Relaxed structures: CsYIn2Br6

One point defect at a time was put into CsYIn2Br6: In vacancy (site 2 of 2); Y-on-In antisite (site 2 of 2); In interstitial. The perfect cell has 30 atoms. Its lattice was held, and the atoms relaxed.

CsYIn2Br6 (R3), relaxed in r2SCAN:
{"group": "R3", "cell": {"a": 8.254, "c": 20.985}, "sites": [["Br", "9b", 0.0617, 0.3717, 0.1103], ["Br", "9b", 0.0889, 0.7052, 0.2682], ["Cs", "3a", 0, 0, 0.997], ["In", "3a", 0, 0, 0.1988], ["In", "3a", 0, 0, 0.7157], ["Y", "3a", 0, 0, 0.5152]]}

CsYIn2Br6 (R3), relaxed in r2SCAN+D3(BJ):
{"group": "R3", "cell": {"a": 8.287, "c": 19.822}, "sites": [["Br", "9b", 0.0696, 0.3677, 0.1058], ["Br", "9b", 0.0949, 0.7098, 0.2728], ["Cs", "3a", 0, 0, 0.9864], ["In", "3a", 0, 0, 0.2011], ["In", "3a", 0, 0, 0.7249], ["Y", "3a", 0, 0, 0.5143]]}

A neutral In vacancy (site 2 of 2) in CsYIn2Br6 (R3), 30-atom cell, spin-polarized, relaxed in r2SCAN:
29
Lattice="4.1268 7.1478 0 4.1268 -7.1478 0 0 0 -20.9847" pbc="T T T"
In 4.127 2.383 -20.711
Br 2.315 -3.882 -18.923
Br 6.332 -3.202 -18.923
Br 3.734 -0.063 -18.923
Cs 0 0 -18.636
Y 4.127 -2.383 -17.324
Cs 4.127 2.383 -16.03
Br 4.475 -4.628 -15.727
Br 2.008 -1.562 -15.727
Br 5.897 -0.958 -15.727
In 4.127 -2.383 -13.169
Br 3.357 -4.84 -11.064
Br 6.639 -1.82 -11.064
Br 2.384 -0.488 -11.064
Y 0 0 -9.733
In 4.127 2.383 -9.744
Cs 4.127 -2.383 -7.996
Br 6.157 0.68 -7.898
Br 1.637 1.476 -7.898
Br 4.587 4.992 -7.898
In 0 0 -5.613
Br 2.296 -3.966 -4.71
Br 6.413 -3.176 -4.71
Br 3.671 -0.006 -4.71
Y 4.127 2.383 -3.383
In 4.127 -2.383 -2.689
Br 5.761 0.94 -1.486
Br 2.061 1.689 -1.486
Br 4.559 4.519 -1.486

A neutral In vacancy (site 2 of 2) in CsYIn2Br6 (R3), 30-atom cell, spin-polarized, relaxed in PBEsol:
29
Lattice="4.0287 6.9779 0 4.0287 -6.9779 0 0 0 -21.0176" pbc="T T T"
In 4.029 2.326 -20.751
Br 2.235 -3.83 -18.875
Br 6.228 -3.127 -18.875
Br 3.623 -0.021 -18.875
Cs 0 0 -18.467
Y 4.029 -2.326 -17.302
Cs 4.029 2.326 -16.022
Br 4.382 -4.533 -15.698
Br 1.941 -1.528 -15.698
Br 5.763 -0.916 -15.698
In 4.029 -2.326 -13.159
Br 3.206 -4.709 -11.119
Br 6.504 -1.847 -11.119
Br 2.376 -0.422 -11.119
Y 0 0 -9.772
In 4.029 2.326 -9.848
Cs 4.029 -2.326 -8.117
Br 5.977 0.663 -7.977
Br 1.614 1.47 -7.977
Br 4.495 4.845 -7.977
In 0 0 -5.674
Br 3.358 0.017 -4.716
Br 6.363 2.9 -4.716
Br 2.364 4.061 -4.716
Y 4.029 2.326 -3.394
In 4.029 -2.326 -2.733
Br 5.446 0.695 -1.512
Br 1.907 1.914 -1.512
Br 4.733 4.369 -1.512

A neutral In vacancy (site 2 of 2) in CsYIn2Br6 (R3), 30-atom cell, spin-polarized, relaxed in r2SCAN+D3(BJ):
29
Lattice="4.1433 7.1764 0 4.1433 -7.1764 0 0 0 -19.822" pbc="T T T"
In 4.143 2.392 -19.48
Br 2.399 -3.945 -17.931
Br 6.36 -3.126 -17.931
Br 3.671 -0.106 -17.931
Cs 0 0 -17.746
Y 4.143 -2.392 -16.319
Cs 4.143 2.392 -14.986
Br 4.559 -4.668 -14.795
Br 1.965 -1.614 -14.795
Br 5.907 -0.895 -14.795
In 4.143 -2.392 -12.353
Br 3.253 -4.933 -10.586
Br 6.789 -1.892 -10.586
Br 2.388 -0.351 -10.586
In 4.143 2.392 -9.283
Y 0 0 -9.202
Cs 4.143 -2.392 -7.582
Br 6.164 0.579 -7.414
Br 1.563 1.549 -7.414
Br 4.703 5.049 -7.414
In 0 0 -5.034
Br 2.357 -4.012 -4.501
Br 6.439 -3.129 -4.501
Br 3.634 -0.036 -4.501
Y 4.143 2.392 -3.276
In 4.143 -2.392 -2.41
Br 5.781 0.92 -1.409
Br 2.05 1.71 -1.409
Br 4.599 4.546 -1.409

A neutral Y-on-In antisite (site 2 of 2) in CsYIn2Br6 (R3), 30-atom cell, spin-polarized, relaxed in r2SCAN:
30
Lattice="4.1268 7.1478 0 4.1268 -7.1478 0 0 0 -20.9847" pbc="T T T"
In 4.127 2.383 -19.527
Br 3.264 -4.675 -18.708
Br 6.543 -1.984 -18.708
Br 2.573 -0.489 -18.708
Y 0 0 -17.318
Y 4.127 -2.383 -17.03
Br 5.242 -4.833 -15.836
Br 1.447 -2.123 -15.836
Br 5.691 -0.191 -15.836
Cs 4.127 2.383 -13.938
In 4.127 -2.383 -13.551
Br 2.361 0.158 -11.72
Br 6.936 1.966 -11.72
Br 3.083 5.024 -11.72
Y 0 0 -10.278
In 4.127 2.383 -9.823
Br 6.041 0.096 -8.449
Br 1.189 1.868 -8.449
Br 5.15 5.184 -8.449
Cs 4.127 -2.383 -6.652
In 0 0 -6.172
Br 2.805 0.41 -4.265
Br 6.496 2.224 -4.265
Br 3.08 4.513 -4.265
Y 4.127 2.383 -2.817
In 4.127 -2.383 -2.576
Br 4.698 0.264 -0.986
Br 2.006 2.947 -0.986
Br 5.676 3.937 -0.986
Cs 0 0 -0.775

A neutral Y-on-In antisite (site 2 of 2) in CsYIn2Br6 (R3), 30-atom cell, spin-polarized, relaxed in PBEsol:
30
Lattice="4.0287 6.9779 0 4.0287 -6.9779 0 0 0 -21.0176" pbc="T T T"
In 4.029 2.326 -19.578
Br 3.242 -4.603 -18.785
Br 6.394 -1.869 -18.785
Br 2.45 -0.506 -18.785
Y 0 0 -17.36
Y 4.029 -2.326 -17.028
Br 5.116 -4.8 -15.869
Br 1.342 -2.031 -15.869
Br 5.628 -0.147 -15.869
Cs 4.029 2.326 -13.884
In 4.029 -2.326 -13.652
Br 2.353 0.084 -11.663
Br 6.808 1.996 -11.663
Br 2.925 4.898 -11.663
Y 0 0 -10.251
In 4.029 2.326 -9.887
Br 5.881 0.169 -8.408
Br 1.235 1.8 -8.408
Br 4.97 5.009 -8.408
Cs 4.029 -2.326 -6.691
In 0 0 -6.204
Br 2.673 0.381 -4.19
Br 6.391 2.125 -4.19
Br 3.022 4.472 -4.19
Y 4.029 2.326 -2.762
In 4.029 -2.326 -2.636
Cs 0 0 -1.252
Br 4.566 0.224 -0.963
Br 1.939 2.911 -0.963
Br 5.58 3.843 -0.963

A neutral Y-on-In antisite (site 2 of 2) in CsYIn2Br6 (R3), 30-atom cell, spin-polarized, relaxed in r2SCAN+D3(BJ):
30
Lattice="4.1433 7.1764 0 4.1433 -7.1764 0 0 0 -19.822" pbc="T T T"
In 4.143 2.392 -18.385
Br 3.292 -4.709 -17.754
Br 6.575 -1.971 -17.754
Br 2.563 -0.496 -17.754
Y 0 0 -16.333
Y 4.143 -2.392 -16.129
Br 5.306 -4.841 -14.928
Br 1.441 -2.174 -14.928
Br 5.683 -0.161 -14.928
Cs 4.143 2.392 -13.034
In 4.143 -2.392 -12.704
Br 3.002 -5.1 -10.989
Br 7.059 -2.027 -10.989
Br 2.369 -0.05 -10.989
Y 0 0 -9.57
In 4.143 2.392 -9.142
Br 6.135 0.426 -7.713
Br 1.445 1.65 -7.713
Br 4.85 5.1 -7.713
Cs 4.143 -2.392 -6.869
In 0 0 -5.391
Br 3.142 0.271 -4.321
Br 6.481 2.586 -4.321
Br 2.807 4.32 -4.321
Y 4.143 2.392 -2.81
In 4.143 -2.392 -2.504
Br 4.829 0.336 -0.986
Br 2.02 2.827 -0.986
Br 5.581 4.014 -0.986
Cs 0 0 -0.762

A neutral In interstitial in CsYIn2Br6 (R3), 30-atom cell, spin-polarized, relaxed in r2SCAN:
31
Lattice="4.1268 7.1478 0 4.1268 -7.1478 0 0 0 -20.9847" pbc="T T T"
In 4.127 -2.383 -20.92
In 4.127 2.383 -20.8
Cs 0 0 -20.703
Br 3.059 -4.418 -18.35
Br 6.423 -2.29 -18.35
Br 2.898 -0.441 -18.35
Y 4.127 -2.383 -16.787
In 0 0 -16.567
Br 4.953 -4.455 -15.015
Br 1.919 -2.062 -15.015
Br 5.509 -0.631 -15.015
Cs 4.127 2.383 -13.677
In 4.127 -2.383 -12.72
Br 2.369 0.008 -11.307
Br 7.062 2.048 -11.307
Br 2.949 5.092 -11.307
Y 0 0 -9.832
In 4.127 2.383 -9.51
Cs 4.127 -2.383 -8.076
Br 6.144 0.48 -8.027
Br 1.471 1.587 -8.027
Br 4.766 5.081 -8.027
In 0 0 -5.519
Br 3.497 0.006 -5.186
Br 6.5 3.026 -5.186
Br 2.383 4.116 -5.186
Y 4.127 2.383 -3.8
In 4.127 -2.383 -3.267
Br 5.656 0.764 -2.087
Br 1.96 1.867 -2.087
Br 4.764 4.517 -2.087

A neutral In interstitial in CsYIn2Br6 (R3), 30-atom cell, spin-polarized, relaxed in PBEsol:
31
Lattice="4.0287 6.9779 0 4.0287 -6.9779 0 0 0 -21.0176" pbc="T T T"
In 4.029 -2.326 -20.877
Cs 0 0 -20.803
In 4.029 2.326 -20.728
Br 3.01 -4.327 -18.494
Br 6.271 -2.207 -18.494
Br 2.804 -0.443 -18.494
Y 4.029 -2.326 -16.872
In 0 0 -16.73
Br 4.868 -4.379 -15.146
Br 1.831 -2.026 -15.146
Br 5.387 -0.573 -15.146
Cs 4.029 2.326 -13.644
In 4.029 -2.326 -12.851
Br 2.911 -4.916 -11.312
Br 6.831 -1.999 -11.312
Br 2.345 -0.063 -11.312
Y 0 0 -9.834
In 4.029 2.326 -9.642
Br 5.975 0.543 -8.052
Br 1.512 1.532 -8.052
Br 4.6 4.903 -8.052
Cs 4.029 -2.326 -7.868
In 0 0 -5.582
Br 3.314 0.019 -5.105
Br 6.384 2.86 -5.105
Br 2.389 4.098 -5.105
Y 4.029 2.326 -3.712
In 4.029 -2.326 -3.161
Br 5.398 0.601 -1.999
Br 1.85 2.003 -1.999
Br 4.838 4.375 -1.999
